Relaxed structures: InSc3O6

In InSc3O6, one In atom in 4 was replaced by Hg or Pb. All runs used one cell of 40 atoms, in which the atoms and the lattice relaxed.

Hg substituting for In in InSc3O6 (R3), 1 in 4, spin-polarized, relaxed in PBEsol (VASP):
{"group": "R3", "cell": {"a": 10.757, "c": 14.346}, "sites": [["Hg", "3a", 0, 0, 0.1371], ["In", "9b", 0.0002, 0.5003, 0.1408], ["O", "9b", 0.0021, 0.6524, 0.2512], ["O", "9b", 0.0048, 0.1589, 0.2567], ["O", "9b", 0.0057, 0.8566, 0.7491], ["O", "9b", 0.0071, 0.3568, 0.7499], ["O", "9b", 0.0141, 0.1817, 0.5848], ["O", "9b", 0.0165, 0.8159, 0.0825], ["O", "9b", 0.1689, 0.4867, 0.5859], ["O", "9b", 0.1741, 0.6896, 0.083], ["Sc", "3a", 0, 0, 0.3524], ["Sc", "3a", 0, 0, 0.6435], ["Sc", "3a", 0, 0, 0.856], ["Sc", "9b", 0.001, 0.5018, 0.6441], ["Sc", "9b", 0.0023, 0.5, 0.353], ["Sc", "9b", 0.1666, 0.833, 0.1893]]}

Pb substituting for In in InSc3O6 (R3), 1 in 4, spin-polarized, relaxed in PBEsol (VASP):
{"group": "R3", "cell": {"a": 10.79, "c": 14.325}, "sites": [["In", "9b", 0.0002, 0.5004, 0.1404], ["O", "9b", 0.002, 0.6518, 0.2512], ["O", "9b", 0.0047, 0.8567, 0.7494], ["O", "9b", 0.0059, 0.158, 0.2545], ["O", "9b", 0.0079, 0.3572, 0.7505], ["O", "9b", 0.0153, 0.1816, 0.5852], ["O", "9b", 0.0167, 0.8102, 0.0831], ["O", "9b", 0.1692, 0.4876, 0.5874], ["O", "9b", 0.1754, 0.6888, 0.0832], ["Pb", "3a", 0, 0, 0.1318], ["Sc", "3a", 0, 0, 0.353], ["Sc", "3a", 0, 0, 0.6442], ["Sc", "3a", 0, 0, 0.8566], ["Sc", "9b", 0.0039, 0.5012, 0.3527], ["Sc", "9b", 0.1667, 0.8315, 0.9771], ["Sc", "9b", 0.1682, 0.8313, 0.1902]]}
